Monoclinic InGa3AlAs3Sb2 from first principles

InGa3AlAs3Sb2 was derived from Ga4AlAs3Sb2 (R3m; itself made from GaAs by substitution) by replacing 25% of the Ga by In in an ordered pattern.

The geometry is from r2SCAN (VASP, 450 eV cutoff) under symmetry constraints. Values from PBEsol (GPAW) and the machine-learned potential MACE-MPA-0+D3(BJ) follow a separate relaxation.

Computing times, on virtual CPUs of a shared Intel Xeon server
Method | k-points | One run
r2SCAN (VASP) | 5×3×5 | not given
r2SCAN (GPAW) | 5×3×5 | 35 min on 8 CPUs
PBEsol (GPAW) | 5×3×5 | 9.8 min on 8 CPUs
HSE06 (VASP) | 3×2×3 | not given
MACE-MPA-0+D3(BJ) | n/a | under 1 s on 1 CPU
One run is the wall time to compute the 20-atom cell from scratch, at fixed geometry with those k-points, plus any analysis of its bands, orbitals and charges, which differs between methods.

The crystal is monoclinic (Cm). Its primitive cell in POSCAR format:
InGa3AlAs3Sb2
1.0
2.1011 -3.6393 0
6.3121 3.6443 0.0016
-2.0993 1.2142 17.1628
Al Ga In As Sb
2 6 2 6 4
Direct
0.0975 0.7009 0.1949
0.5957 0.1965 0.1914
0.0027 0.9991 0.0054
0.5043 0.5046 0.0086
0.4084 0.8022 0.8169
0.299 0.0919 0.5979
0.8012 0.6049 0.6024
0.6917 0.8976 0.3835
0.9067 0.3026 0.8134
0.192 0.3964 0.384
0.931 0.9648 0.862
0.4327 0.4911 0.8653
0.6198 0.8735 0.2396
0.1156 0.3714 0.2313
0.026 0.6779 0.052
0.524 0.1736 0.0479
0.8246 0.2735 0.6491
0.3305 0.7762 0.661
0.222 0.0603 0.4441
0.7246 0.591 0.4492

Property | r2SCAN | PBEsol | MACE-MPA-0+D3(BJ)
Formation energy (eV/atom) | −0.339 | −0.203 | −0.194
Volume per atom (Å³) | 26.28 | 26.20 | 26.08
Bulk modulus (GPa) | n/a | n/a | 59

It has no band gap in r2SCAN.

At 0 K, MACE-MPA-0+D3(BJ) finds no imaginary vibration in a supercell of 40 atoms. Its r2SCAN energy of mixing from Ga4AlAs3Sb2 and In4AlAs3Sb2 in the R3m structure is +9 meV/atom.